Relaxed structures from a DFT study of Na on As's site in As2Se3 (P21/c)

They can include metastable forms and reference structures, such as a clean host or a free molecule. Learned potentials proposed many of the starting structures, and made any amorphous part.

A periodic cell (As47NaSe72, charge -2), relaxed in r2SCAN+rVV10:
120
Lattice="0.1042 9.9959 12.0943 -0.1042 9.9959 -12.0943 -12.9675 9.9959 -0.0064" pbc="T T T"
Se -2.451 12.022 -10.659
Se -6.457 15.92 -10.245
As -11.402 18.018 -9.282
As -3.833 13.027 -8.907
Se -12.974 20.876 -8.035
Se -4.453 10.906 -7.92
Se -12.776 17.004 -7.524
Se -8.436 17.02 -7.52
Se -2.231 13.769 -7.283
Se -6.597 13.805 -7.247
As -5.921 11.766 -6.188
As -1.447 11.759 -6.182
As -10.338 21.824 -6.181
As -2.696 8.246 -5.928
As -11.384 18.257 -5.939
As -7.033 18.251 -5.925
Se -2.067 6.191 -4.867
Se -10.703 16.212 -4.883
Se -6.369 16.204 -4.868
Se -2.12 16.159 -4.856
Se -0.086 12.917 -4.718
Se -8.833 12.992 -4.591
Se -4.488 12.995 -4.596
Se -8.95 22.992 -4.573
Se -4.221 9.106 -4.214
Se -12.877 19.086 -4.191
Se -8.551 19.102 -4.213
Se -4.233 19.106 -4.216
As -4.807 6.988 -3.187
As -0.486 6.957 -3.198
As -9.131 16.984 -3.211
As -4.796 16.992 -3.192
As -0.571 16.954 -3.174
Na -2.042 11.638 -3.002
As -10.236 11.983 -2.878
As -6.027 21.989 -2.857
As -5.895 12.019 -2.844
As -10.468 21.943 -2.834
Se -2.238 4.096 -1.851
Se -10.833 14.103 -1.901
Se -6.533 14.127 -1.859
Se -10.93 24.074 -1.838
Se -2.04 14.244 -1.621
Se -1.899 7.947 -1.469
Se -6.229 7.987 -1.472
Se -10.528 17.985 -1.475
Se -6.212 17.999 -1.467
Se -1.93 18.063 -1.473
Se -12.839 21.028 -1.279
Se -0.053 1.212 -1.201
Se -8.66 11.2 -1.22
Se -4.308 11.298 -1.188
Se -8.78 21.173 -1.21
Se -4.433 21.2 -1.2
As -12.335 13.255 -0.173
As -12.536 23.042 -0.212
As -8.171 23.215 -0.154
As -3.766 3.244 -0.14
As -8.022 13.239 -0.136
As -3.597 13.398 -0.122
As -4.835 6.757 0.131
As -0.48 6.774 0.144
As -0.599 16.698 0.083
As -9.131 16.758 0.13
As -4.795 16.78 0.133
As -9.187 26.714 0.127
Se -8.538 8.787 1.162
Se -4.173 8.817 1.157
Se -12.766 18.831 1.162
Se -8.497 18.809 1.188
Se -4.183 18.84 1.197
Se -12.876 28.763 1.15
Se -10.915 12.014 1.365
Se -6.63 11.99 1.435
Se -6.716 22.023 1.446
Se -2.306 11.978 1.487
Se -10.926 21.997 1.537
Se -10.646 15.9 1.841
Se -6.318 15.912 1.843
Se -10.716 25.881 1.829
Se -2.008 5.931 1.85
Se -2.088 15.922 1.851
As -6.954 8.046 2.835
As -2.608 8.05 2.84
As -11.269 18.008 2.869
As -6.925 18.019 2.851
As -2.595 18.055 2.852
As -12.314 13.008 3.119
As -8.061 12.989 3.172
As -3.737 12.968 3.176
As -12.336 23.003 3.174
As -8.102 23.001 3.195
Se -8.636 10.902 4.208
Se -4.344 10.879 4.225
Se 0.015 10.912 4.241
Se -8.625 20.885 4.23
Se -4.015 7.027 4.557
Se -12.685 16.984 4.576
Se -8.32 16.997 4.582
Se -4.001 17.026 4.58
Se -10.7 13.841 4.719
Se -6.477 13.812 4.825
Se -2.206 13.785 4.874
Se -10.802 23.798 4.893
As -1.528 11.748 5.923
As -5.888 11.773 5.911
As -10.149 21.751 5.927
As -2.611 8.226 6.173
As -11.292 18.202 6.181
As -6.947 18.236 6.184
Se -10.667 16.144 7.232
Se -6.26 16.193 7.23
Se -4.492 12.995 7.521
Se -0.134 12.988 7.521
Se -8.481 19.043 7.899
Se -12.808 19.059 7.892
As -9.085 16.916 8.89
As -1.538 11.98 9.24
Se -6.503 14.097 10.251
Se -10.468 17.951 10.616

A periodic cell (As47NaSe72), relaxed in r2SCAN+rVV10:
120
Lattice="0.1042 9.9959 12.0943 -0.1042 9.9959 -12.0943 -12.9675 9.9959 -0.0064" pbc="T T T"
Se -2.447 11.986 -10.667
Se -6.455 15.912 -10.246
As -11.361 18.07 -9.271
As -3.836 13.002 -8.926
Se -12.985 20.868 -8.073
Se -4.469 10.871 -7.958
Se -12.747 17.032 -7.539
Se -8.449 17.025 -7.532
Se -2.244 13.747 -7.289
Se -6.568 13.783 -7.229
As -5.933 11.708 -6.216
As -1.509 11.698 -6.248
As -10.476 21.798 -6.202
As -2.707 8.171 -5.986
As -7.045 18.246 -5.933
As -11.381 18.277 -5.927
Se -2.063 6.142 -4.89
Se -2.008 16.09 -4.875
Se -10.73 16.223 -4.888
Se -6.424 16.186 -4.882
Se -0.174 12.701 -4.647
Se -4.503 12.891 -4.588
Se -8.854 12.99 -4.615
Se -9.021 22.951 -4.568
Se -4.287 9.025 -4.304
Se -4.195 19.022 -4.198
Se -12.904 19.065 -4.164
Se -8.557 19.102 -4.215
Na -2.316 11.039 -3.31
As -4.83 6.924 -3.217
As -0.506 6.924 -3.213
As -4.837 16.922 -3.211
As -0.452 16.919 -3.215
As -9.147 16.99 -3.218
As -10.264 11.977 -2.896
As -6.004 11.96 -2.875
As -5.999 21.966 -2.853
As -10.367 22.014 -2.782
Se -2.256 4.066 -1.883
Se -10.872 14.1 -1.935
Se -6.547 14.089 -1.889
Se -10.776 24.177 -1.784
Se -1.966 13.666 -1.687
Se -6.212 7.954 -1.488
Se -1.938 7.968 -1.513
Se -6.215 17.949 -1.482
Se -1.889 17.912 -1.501
Se -10.55 18.01 -1.496
Se -0.053 1.199 -1.223
Se -4.485 11.132 -1.168
Se -8.692 11.204 -1.222
Se -8.723 21.21 -1.176
Se -4.422 21.167 -1.198
Se -0.525 11.898 -1.081
As -12.372 13.259 -0.203
As -3.754 3.219 -0.148
As -3.778 13.173 -0.081
As -8.07 13.254 -0.15
As -8.05 23.247 -0.117
As -4.821 6.738 0.135
As -0.509 6.795 0.102
As -4.822 16.712 0.115
As -0.471 16.741 0.112
As -9.162 16.772 0.099
As -12.161 23.511 0.096
As -9.115 26.782 0.111
Se -8.462 18.809 1.15
Se -12.867 18.881 1.093
Se -8.478 8.843 1.164
Se -4.18 8.794 1.184
Se -4.161 18.765 1.151
Se -12.843 28.804 1.157
Se -10.937 12.054 1.357
Se -6.704 12.023 1.472
Se -10.91 21.975 1.497
Se -6.649 22 1.465
Se -2.464 12.001 1.561
Se -1.98 5.922 1.838
Se -6.347 15.873 1.83
Se -1.985 15.868 1.821
Se -10.708 15.978 1.809
Se -10.609 25.939 1.854
As -6.929 8.042 2.845
As -6.919 17.995 2.827
As -2.586 17.982 2.813
As -11.282 18.11 2.783
As -2.605 8.021 2.855
As -12.374 13.024 3.097
As -8.158 13.012 3.205
As -12.38 22.963 3.213
As -8.038 23.019 3.194
As -3.884 13.018 3.265
Se -8.735 10.909 4.213
Se -4.446 10.889 4.232
Se -0.017 10.857 4.202
Se -8.648 20.9 4.179
Se -3.994 16.937 4.526
Se -8.36 17 4.537
Se -12.646 17.052 4.517
Se -3.999 6.977 4.568
Se -10.817 13.855 4.759
Se -6.596 13.795 4.892
Se -2.208 13.761 4.858
Se -10.839 23.784 4.875
As -5.958 11.742 5.946
As -1.558 11.715 5.902
As -10.149 21.737 5.907
As -11.249 18.242 6.147
As -6.948 18.207 6.136
As -2.58 8.151 6.186
Se -10.606 16.177 7.187
Se -6.305 16.158 7.208
Se -0.156 12.943 7.489
Se -4.498 12.959 7.505
Se -12.772 19.052 7.877
Se -8.437 19.08 7.864
As -9.043 16.969 8.866
As -1.555 11.943 9.224
Se -6.449 14.093 10.24
Se -10.425 17.999 10.602

A periodic cell (As47NaSe72, charge +2), relaxed in r2SCAN+rVV10:
120
Lattice="0.1042 9.9959 12.0943 -0.1042 9.9959 -12.0943 -12.9675 9.9959 -0.0064" pbc="T T T"
Se -2.457 11.986 -10.617
Se -6.425 15.888 -10.266
As -11.339 18.037 -9.269
As -3.919 12.985 -8.896
Se -0.31 10.816 -7.967
Se -4.401 10.877 -7.828
Se -12.755 17.009 -7.558
Se -8.422 16.999 -7.537
Se -2.356 13.857 -7.259
Se -6.577 13.781 -7.218
As -5.979 11.717 -6.164
As -1.508 11.887 -6.184
As -10.185 21.552 -6.133
As -2.737 8.169 -5.996
As -11.366 18.224 -5.955
As -7.02 18.22 -5.942
Se -12.69 23.301 -5.21
Se -2.05 6.167 -4.894
Se -10.737 16.194 -4.882
Se -6.392 16.181 -4.868
Se -2.036 16.189 -4.844
Se -8.917 13.003 -4.593
Se -8.851 22.902 -4.598
Se -4.575 12.889 -4.515
Se -4.366 8.999 -4.348
Se -12.87 19.111 -4.206
Se -8.547 19.101 -4.237
Se -4.23 19.079 -4.215
As -4.868 6.91 -3.229
As -0.502 6.989 -3.223
As -9.156 16.996 -3.222
As -4.832 16.978 -3.198
As -0.466 17.019 -3.198
Na -2.472 10.748 -3.139
As -10.335 11.997 -2.87
As -5.917 21.952 -2.858
As -6.096 11.981 -2.825
As -10.233 22.043 -2.774
Se -2.228 4.093 -1.875
Se -10.915 14.128 -1.881
Se -6.63 14.132 -1.873
Se -2.065 13.832 -1.828
Se -10.615 24.22 -1.802
Se -6.206 7.974 -1.488
Se -1.949 7.992 -1.521
Se -0.518 12.101 -1.487
Se -10.551 18.031 -1.505
Se -6.239 18 -1.486
Se -1.895 18.013 -1.487
Se -0.086 1.219 -1.183
Se -8.649 21.194 -1.172
Se -4.351 21.177 -1.186
Se -8.794 11.243 -1.147
Se -4.565 11.195 -1.105
As -12.457 13.306 -0.192
As -3.732 3.251 -0.148
As -8.15 13.324 -0.147
As -3.779 13.255 -0.132
As -7.976 23.233 -0.105
As -12.16 23.561 -0.047
As -4.801 6.746 0.116
As -0.491 6.823 0.088
As -9.182 16.781 0.104
As -4.85 16.761 0.108
As -0.491 16.803 0.105
As -9.092 26.808 0.103
Se -12.857 18.894 1.098
Se -8.43 8.845 1.183
Se -4.165 8.794 1.178
Se -8.517 18.816 1.167
Se -4.199 18.798 1.173
Se -12.804 28.835 1.179
Se -2.378 12.069 1.434
Se -10.992 22.01 1.382
Se -11.09 12.066 1.486
Se -6.73 12.122 1.47
Se -6.605 21.961 1.487
Se -1.972 5.928 1.81
Se -6.37 15.901 1.822
Se -2.002 15.9 1.795
Se -10.748 15.964 1.808
Se -10.601 25.933 1.821
As -6.882 8.004 2.849
As -2.582 8.023 2.844
As -6.963 18.008 2.836
As -2.615 17.995 2.809
As -11.282 18.097 2.791
As -12.693 12.916 3.067
As -8.069 13.082 3.241
As -3.769 13.054 3.197
As -12.399 23.01 3.157
As -8.027 22.997 3.189
Se -8.659 10.91 4.146
Se -0.016 10.896 4.146
Se -4.329 10.912 4.157
Se -8.657 20.895 4.19
Se -4.011 16.94 4.517
Se -12.646 17.044 4.542
Se -8.398 16.982 4.535
Se -3.98 6.986 4.564
Se -2.153 13.805 4.831
Se -10.823 23.8 4.811
Se -6.485 13.796 4.9
Se -11.127 13.64 5.033
As -5.81 11.722 5.91
As -1.522 11.747 5.879
As -10.189 21.757 5.889
As -6.976 18.2 6.119
As -11.256 18.296 6.138
As -2.598 8.22 6.173
Se -6.367 16.154 7.215
Se -10.583 16.261 7.206
Se -4.421 12.972 7.497
Se -0.139 12.984 7.484
Se -12.771 19.129 7.865
Se -8.429 19.134 7.854
As -9.016 17.042 8.887
As -1.544 11.967 9.212
Se -6.389 14.078 10.237
Se -10.41 18.048 10.623

A periodic cell (As47NaSe72, charge -1, atomic moments summing to 0.7 μB), relaxed in r2SCAN+rVV10:
120
Lattice="0.1042 9.9959 12.0943 -0.1042 9.9959 -12.0943 -12.9675 9.9959 -0.0064" pbc="T T T"
Se -2.468 11.991 -10.598
Se -6.431 15.881 -10.252
As -11.387 17.965 -9.28
As -3.807 13.002 -8.822
Se -13.014 20.814 -7.967
Se -4.468 10.889 -7.866
Se -12.767 16.952 -7.531
Se -8.412 16.989 -7.525
Se -2.206 13.71 -7.153
Se -6.653 13.781 -7.207
As -5.972 11.739 -6.153
As -10.293 21.761 -6.159
As -1.487 11.646 -6.128
As -2.693 8.194 -5.931
As -11.358 18.186 -5.947
As -7.007 18.217 -5.93
Se -2.078 6.133 -4.877
Se -10.67 16.147 -4.888
Se -6.347 16.177 -4.861
Se -2.089 16.149 -4.838
Se -8.932 12.964 -4.586
Se -8.874 22.996 -4.592
Se -0.131 12.725 -4.54
Se -4.572 12.979 -4.542
Se -4.216 9.077 -4.226
Se -12.859 19.005 -4.208
Se -8.533 19.068 -4.223
Se -4.21 19.081 -4.226
As -0.489 6.887 -3.216
As -4.805 6.964 -3.191
As -9.112 16.955 -3.215
As -4.777 16.976 -3.186
As -0.547 16.97 -3.163
Na -2.352 11.52 -2.994
As -10.325 11.959 -2.856
As -10.306 21.945 -2.861
As -6.029 12.016 -2.811
As -5.998 21.962 -2.839
Se -10.911 14.079 -1.868
Se -2.266 4.076 -1.819
Se -6.635 14.139 -1.846
Se -10.887 24.05 -1.845
Se -2.171 14.185 -1.69
Se -1.887 7.921 -1.5
Se -6.219 7.96 -1.471
Se -10.527 17.972 -1.499
Se -6.202 17.996 -1.473
Se -1.93 18.056 -1.467
Se -12.908 21.109 -1.479
Se -0.108 1.188 -1.157
Se -8.749 11.195 -1.182
Se -8.713 21.157 -1.19
Se -4.429 21.174 -1.161
Se -4.491 11.27 -1.118
As -12.552 23.09 -0.271
As -3.777 3.224 -0.093
As -12.396 13.235 -0.127
As -8.121 13.254 -0.124
As -3.679 13.386 -0.128
As -8.111 23.196 -0.115
As -4.816 6.725 0.123
As -0.468 6.75 0.117
As -0.603 16.69 0.088
As -9.138 16.757 0.12
As -4.8 16.771 0.135
As -9.168 26.694 0.119
Se -12.811 18.837 1.106
Se -8.511 8.76 1.163
Se -4.142 8.781 1.152
Se -8.491 18.807 1.175
Se -4.184 18.827 1.206
Se -12.86 28.734 1.157
Se -10.974 11.998 1.433
Se -6.703 12.021 1.451
Se -2.349 11.971 1.458
Se -11.065 21.937 1.454
Se -6.689 21.99 1.493
Se -1.974 5.897 1.839
Se -10.671 15.934 1.835
Se -6.335 15.903 1.836
Se -2.095 15.898 1.842
Se -10.692 25.842 1.819
As -6.924 8.005 2.83
As -2.579 8.011 2.834
As -6.934 18.006 2.849
As -11.264 18.062 2.817
As -2.604 18.024 2.857
As -12.441 22.959 3.146
As -3.762 12.947 3.17
As -12.387 12.965 3.186
As -8.087 13.018 3.2
As -8.114 22.976 3.213
Se -8.661 10.907 4.202
Se -4.354 10.854 4.222
Se -0.059 10.876 4.226
Se -8.687 20.863 4.219
Se -12.657 17.009 4.538
Se -3.976 6.972 4.556
Se -8.345 16.989 4.573
Se -4.012 16.995 4.577
Se -10.826 13.795 4.835
Se -6.473 13.797 4.839
Se -10.876 23.758 4.84
Se -2.232 13.769 4.867
As -5.877 11.75 5.919
As -1.575 11.732 5.933
As -10.227 21.724 5.91
As -2.586 8.199 6.164
As -11.281 18.219 6.173
As -6.956 18.219 6.177
Se -10.668 16.157 7.223
Se -6.259 16.178 7.224
Se -4.483 12.98 7.529
Se -0.179 12.972 7.535
Se -8.478 19.044 7.896
Se -12.804 19.069 7.888
As -9.081 16.923 8.886
As -1.576 11.96 9.267
Se -6.474 14.073 10.271
Se -10.46 17.941 10.623

A periodic cell (As47NaSe72, charge +1, atomic moments summing to 0.7 μB), relaxed in r2SCAN+rVV10:
120
Lattice="0.1042 9.9959 12.0943 -0.1042 9.9959 -12.0943 -12.9675 9.9959 -0.0064" pbc="T T T"
Se -2.487 11.996 -10.629
Se -6.461 15.89 -10.249
As -11.366 18.047 -9.268
As -3.895 12.993 -8.894
Se -0.169 10.864 -7.999
Se -4.447 10.87 -7.883
Se -12.768 17.02 -7.544
Se -8.457 17.002 -7.528
Se -2.316 13.813 -7.254
Se -6.611 13.78 -7.21
As -5.976 11.711 -6.187
As -1.503 11.826 -6.187
As -10.369 21.682 -6.173
As -2.741 8.176 -5.983
As -11.388 18.249 -5.937
As -7.056 18.225 -5.93
Se -2.068 6.164 -4.885
Se -2.032 16.14 -4.858
Se -10.758 16.207 -4.876
Se -6.421 16.178 -4.869
Se -12.935 23.041 -4.882
Se -8.923 12.991 -4.59
Se -8.971 22.928 -4.575
Se -4.575 12.894 -4.539
Se -4.35 9.015 -4.321
Se -12.894 19.102 -4.179
Se -8.572 19.089 -4.216
Se -4.235 19.053 -4.198
Na -2.456 10.946 -3.285
As -4.864 6.916 -3.22
As -0.521 6.975 -3.208
As -4.849 16.947 -3.199
As -9.166 16.977 -3.213
As -0.473 16.971 -3.201
As -10.338 11.981 -2.87
As -6.09 11.962 -2.842
As -10.327 22.011 -2.776
As -5.997 21.959 -2.847
Se -2.271 4.086 -1.863
Se -10.929 14.103 -1.887
Se -6.618 14.106 -1.876
Se -2.009 13.666 -1.796
Se -10.745 24.179 -1.792
Se -6.231 7.959 -1.486
Se -1.964 7.996 -1.51
Se -10.563 18.01 -1.495
Se -6.246 17.969 -1.479
Se -1.911 17.96 -1.489
Se -0.108 1.204 -1.193
Se -8.777 11.215 -1.175
Se -0.539 11.91 -1.241
Se -8.716 21.198 -1.164
Se -4.427 21.175 -1.181
Se -4.561 11.146 -1.137
As -12.441 13.264 -0.168
As -3.776 3.235 -0.134
As -3.784 13.193 -0.127
As -8.134 13.28 -0.143
As -8.047 23.238 -0.103
As -12.198 23.5 0.031
As -4.836 6.74 0.131
As -0.527 6.807 0.096
As -4.857 16.735 0.121
As -9.189 16.766 0.108
As -0.499 16.771 0.114
As -9.13 26.786 0.112
Se -12.874 18.878 1.102
Se -8.474 8.832 1.179
Se -4.198 8.791 1.188
Se -8.507 18.802 1.165
Se -4.198 18.783 1.165
Se -12.838 28.82 1.17
Se -11.018 12.047 1.429
Se -2.449 12.025 1.504
Se -6.74 12.067 1.475
Se -10.97 21.986 1.462
Se -6.662 21.986 1.489
Se -2.001 5.925 1.825
Se -6.377 15.879 1.835
Se -2.012 15.884 1.814
Se -10.747 15.962 1.814
Se -10.631 25.925 1.843
As -6.957 17.997 2.838
As -2.615 17.994 2.811
As -11.295 18.095 2.795
As -6.925 8.015 2.853
As -2.613 8.022 2.853
As -12.48 13.001 3.134
As -8.143 13.036 3.223
As -3.857 13.039 3.234
As -12.417 22.986 3.199
As -8.072 23.007 3.206
Se -8.724 10.905 4.188
Se -4.416 10.9 4.195
Se -0.051 10.876 4.187
Se -8.684 20.889 4.194
Se -4.016 16.948 4.526
Se -12.666 17.04 4.533
Se -8.395 16.985 4.543
Se -4.006 6.978 4.57
Se -2.212 13.785 4.85
Se -10.937 13.766 4.876
Se -6.574 13.79 4.898
Se -10.865 23.791 4.862
As -5.908 11.732 5.934
As -1.575 11.733 5.902
As -10.2 21.742 5.908
As -6.985 18.201 6.136
As -11.275 18.263 6.147
As -2.613 8.185 6.188
Se -10.621 16.212 7.204
Se -6.346 16.152 7.212
Se -4.494 12.967 7.511
Se -0.183 12.964 7.501
Se -12.792 19.093 7.872
Se -8.458 19.104 7.866
As -9.048 16.996 8.877
As -1.589 11.959 9.233
Se -6.458 14.088 10.243
Se -10.434 18.02 10.614

A periodic cell (As23NaSe36, charge -2), relaxed in r2SCAN+rVV10:
60
Lattice="0 9.9959 0 0.1042 0 12.0943 12.9675 0 0.0064" pbc="T T T"
As 3.725 6.742 0.175
As 12.322 6.717 0.16
As 8.073 6.8 0.177
Se 0.054 8.797 1.199
Se 4.331 8.814 1.215
Se 8.707 8.861 1.221
Se 6.314 2.039 1.447
Se 2.157 2.033 1.477
Se 10.662 2.005 1.484
Se 2.19 5.892 1.862
Se 10.801 5.946 1.902
Se 6.536 5.966 1.883
As 1.57 8.009 2.887
As 5.918 8.079 2.883
As 10.279 8.083 2.892
As 0.738 3.009 3.121
As 4.875 2.994 3.216
As 9.253 3.001 3.195
Se 0.148 0.897 4.12
Se 8.601 0.906 4.226
Se 4.384 0.904 4.282
Se 0.2 6.96 4.623
Se 4.561 7.033 4.626
Se 8.87 7.036 4.607
Se 10.832 3.748 4.841
Se 2.319 3.861 4.774
Se 6.496 3.845 4.85
As 11.639 1.748 5.927
As 7.12 1.815 5.931
As 2.742 1.854 5.963
As 1.581 8.192 6.227
As 10.31 8.187 6.214
As 5.947 8.257 6.234
Se 2.248 6.138 7.271
Se 10.86 6.111 7.29
Se 6.651 6.212 7.279
Se 12.989 2.897 7.423
Se 8.589 3.018 7.531
Se 4.158 3.005 7.558
Se 4.405 9.057 7.939
Se 8.801 9.12 7.908
Se 0.078 9.008 7.96
As 3.823 6.917 8.927
As 12.418 6.88 8.971
As 8.205 7.01 8.961
Na 11.045 1.549 9.099
As 2.685 1.942 9.283
As 7.166 2.052 9.269
Se 2.175 4.073 10.24
Se 6.549 4.146 10.276
Se 11.096 4.179 10.457
Se 2.435 7.95 10.649
Se 6.778 8.028 10.662
Se 11.075 8.009 10.666
Se 0.264 1.014 10.847
Se 4.395 1.196 10.878
Se 8.77 1.3 10.905
As 0.586 3.037 11.871
As 4.979 3.232 11.96
As 9.489 3.388 11.955

A periodic cell (As23NaSe36), relaxed in r2SCAN+rVV10:
60
Lattice="0 9.9959 0 0.1042 0 12.0943 12.9675 0 0.0064" pbc="T T T"
As 3.749 6.812 0.103
As 8.061 6.803 0.135
As 12.364 6.768 0.145
Se 4.4 8.865 1.146
Se 0.013 8.784 1.222
Se 8.753 8.84 1.18
Se 10.56 1.985 1.544
Se 6.293 2.126 1.464
Se 2.107 1.646 1.59
Se 2.257 5.941 1.821
Se 6.531 5.973 1.844
Se 10.863 5.891 1.854
As 1.644 8.043 2.848
As 5.954 8.101 2.833
As 10.285 8.014 2.864
As 0.51 2.811 3.079
As 4.884 3.081 3.246
As 9.177 3.032 3.266
Se 12.903 0.749 4.171
Se 8.529 0.909 4.223
Se 4.271 0.978 4.226
Se 0.26 7.007 4.565
Se 8.876 6.976 4.569
Se 4.555 7.074 4.557
Se 2.014 3.803 4.69
Se 10.843 3.726 4.869
Se 6.459 3.879 4.907
As 2.559 1.829 5.917
As 11.467 1.657 5.965
As 7.083 1.816 5.95
As 10.341 8.13 6.152
As 1.632 8.261 6.16
As 5.94 8.31 6.16
Se 2.301 6.204 7.177
Se 6.606 6.269 7.235
Se 10.945 6.088 7.262
Se 12.933 2.627 7.501
Se 4.026 2.996 7.498
Se 8.567 3.007 7.539
Se 8.831 9.087 7.837
Se 0.115 9.009 7.943
Se 4.411 9.137 7.872
As 12.518 6.866 8.915
As 3.843 7.014 8.87
As 8.178 7.014 8.911
Na 11.016 0.983 9.147
As 2.666 2.074 9.312
As 7.096 2.098 9.258
Se 2.116 4.305 10.104
Se 6.537 4.22 10.253
Se 11.332 3.759 10.359
Se 2.438 8.037 10.599
Se 11.105 7.975 10.601
Se 6.798 8.066 10.619
Se 4.386 1.325 10.87
Se 8.683 1.315 10.922
As 0.383 3.819 11.733
Se 0.74 1.463 11.837
As 5.004 3.344 11.963
As 9.527 3.32 11.987

A periodic cell (As47NaSe72), relaxed in r2SCAN+rVV10:
120
Lattice="0.1042 9.9959 12.0943 -0.1042 9.9959 -12.0943 -12.9675 9.9959 -0.0064" pbc="T T T"
Se -2.463 11.975 -10.653
Se -6.469 15.907 -10.259
As -11.355 18.037 -9.262
As -3.805 12.996 -8.879
Se -12.988 20.815 -8.038
Se -4.484 10.869 -7.938
Se -12.763 17 -7.54
Se -8.46 17.004 -7.531
Se -2.189 13.693 -7.242
Se -6.554 13.797 -7.226
As -1.497 11.628 -6.185
As -5.917 11.729 -6.184
As -10.443 21.749 -6.2
As -2.672 8.18 -5.97
As -11.367 18.221 -5.94
As -7.077 18.241 -5.925
Se -2.092 6.126 -4.879
Se -10.74 16.157 -4.903
Se -6.448 16.187 -4.861
Se -2.076 16.103 -4.846
Se -0.139 12.662 -4.613
Se -4.447 12.907 -4.592
Se -8.902 12.976 -4.638
Se -9.026 22.923 -4.564
Se -4.2 9.081 -4.263
Se -4.219 19.047 -4.205
Se -8.6 19.073 -4.199
Se -12.868 18.994 -4.145
As -0.491 6.854 -3.216
As -4.811 6.985 -3.207
As -9.162 16.942 -3.223
As -4.852 16.948 -3.205
As -0.508 16.947 -3.209
Na -1.993 10.985 -2.991
As -10.273 11.952 -2.888
As -5.918 11.996 -2.853
As -6.014 21.998 -2.858
As -10.418 21.998 -2.784
Se -10.957 24.233 -1.991
Se -2.263 4.062 -1.853
Se -10.887 14.069 -1.924
Se -6.542 14.108 -1.876
Se -1.722 13.748 -1.721
Se -1.894 7.898 -1.481
Se -6.206 8.014 -1.483
Se -10.575 17.923 -1.475
Se -6.238 17.959 -1.469
Se -1.916 18.003 -1.503
Se -0.053 1.166 -1.224
Se -8.663 11.187 -1.244
Se -4.336 11.255 -1.173
Se -8.717 21.232 -1.207
Se -4.439 21.184 -1.203
As -12.673 23.806 -0.328
As -12.365 13.21 -0.176
As -8.06 13.235 -0.153
Se -12.41 21.433 -0.205
As -3.772 3.223 -0.121
As -3.54 13.287 -0.113
As -8.076 23.251 -0.125
As -0.546 6.607 0.123
As -4.842 6.739 0.115
As -9.15 16.696 0.1
As -4.821 16.724 0.11
As -0.49 16.833 0.097
As -9.163 26.757 0.098
Se -8.535 8.816 1.168
Se -4.171 8.77 1.189
Se -12.896 18.646 1.182
Se -8.502 18.751 1.151
Se -4.189 18.782 1.166
Se -12.837 28.854 1.195
Se -10.927 12 1.373
Se -6.659 22.016 1.449
Se -6.686 12.007 1.461
Se -2.403 11.97 1.563
Se -10.901 21.559 1.628
Se -2.075 5.811 1.847
Se -10.636 15.829 1.831
Se -6.319 15.867 1.841
Se -1.966 15.908 1.821
Se -10.677 25.915 1.816
As -6.96 8.032 2.831
As -11.264 17.937 2.824
As -6.923 17.985 2.821
As -2.603 18.009 2.823
As -2.621 7.936 2.862
As -12.37 12.969 3.125
As -12.447 22.76 3.143
As -8.129 12.979 3.203
As -3.85 12.999 3.234
As -8.022 23.029 3.197
Se -8.694 10.87 4.213
Se -4.419 10.878 4.217
Se -8.643 20.903 4.162
Se -0.137 10.746 4.277
Se -3.994 16.967 4.549
Se -4.049 6.945 4.584
Se -12.649 16.938 4.56
Se -8.332 16.993 4.557
Se -10.799 13.802 4.767
Se -2.182 13.753 4.833
Se -10.908 23.699 4.754
Se -6.55 13.787 4.869
As -5.919 11.747 5.944
As -10.181 21.711 5.888
As -1.639 11.709 5.95
As -11.277 18.228 6.133
As -6.944 18.245 6.14
As -2.621 8.148 6.173
Se -10.627 16.188 7.197
Se -6.28 16.208 7.218
Se -0.181 12.931 7.494
Se -4.495 12.994 7.513
Se -12.8 19.058 7.85
Se -8.452 19.097 7.856
As -9.056 16.985 8.859
As -1.562 11.942 9.25
Se -6.479 14.124 10.236
Se -10.446 18.009 10.592

A periodic cell (As23NaSe36, charge +2), relaxed in r2SCAN+rVV10:
60
Lattice="0 9.9959 0 0.1042 0 12.0943 12.9675 0 0.0064" pbc="T T T"
As 8.079 6.743 0.143
As 12.434 6.849 0.113
As 3.772 6.859 0.122
Se 0.078 8.92 1.129
Se 8.722 8.776 1.216
Se 4.447 8.864 1.228
Se 10.564 2.018 1.489
Se 1.937 2.06 1.52
Se 6.304 2.101 1.535
Se 6.536 5.879 1.837
Se 10.949 5.901 1.793
Se 2.229 5.989 1.828
As 10.318 7.975 2.839
As 1.638 8.104 2.815
As 5.982 7.984 2.875
As 0.3 2.902 3.106
As 9.098 3.012 3.226
As 4.948 3.095 3.291
Se 12.751 0.791 4.107
Se 4.338 0.921 4.185
Se 8.679 0.87 4.273
Se 8.927 6.899 4.54
Se 0.272 7.019 4.545
Se 4.528 6.965 4.558
Se 10.701 3.85 4.838
Se 6.539 3.79 4.957
Se 1.808 3.607 5.106
As 11.514 1.849 5.875
As 2.924 1.54 6.012
As 7.126 1.692 5.965
As 10.309 8.099 6.141
As 5.968 8.162 6.14
As 1.651 8.267 6.14
Se 0.323 3.242 6.918
Se 2.319 6.26 7.239
Se 6.533 6.133 7.274
Se 11.015 6.128 7.282
Se 4.215 2.942 7.544
Se 8.528 2.857 7.625
Se 8.682 8.963 7.77
Se 0.151 9.129 7.896
Se 4.509 9.143 7.857
As 8.139 6.898 8.908
As 12.556 7.011 8.921
As 3.875 7.073 8.913
Na 10.547 0.796 8.963
As 6.993 1.948 9.306
As 2.801 2.059 9.347
Se 11.115 3.607 10.211
Se 6.495 4.115 10.253
Se 2.373 4.243 10.31
Se 6.795 7.977 10.626
Se 11.081 7.995 10.598
Se 2.482 8.112 10.627
Se 12.637 1.907 10.774
Se 8.499 1.135 11.03
Se 4.33 1.247 11.029
As 9.352 3.205 11.931
As 5.01 3.333 12.017
As 0.858 3.559 12.067
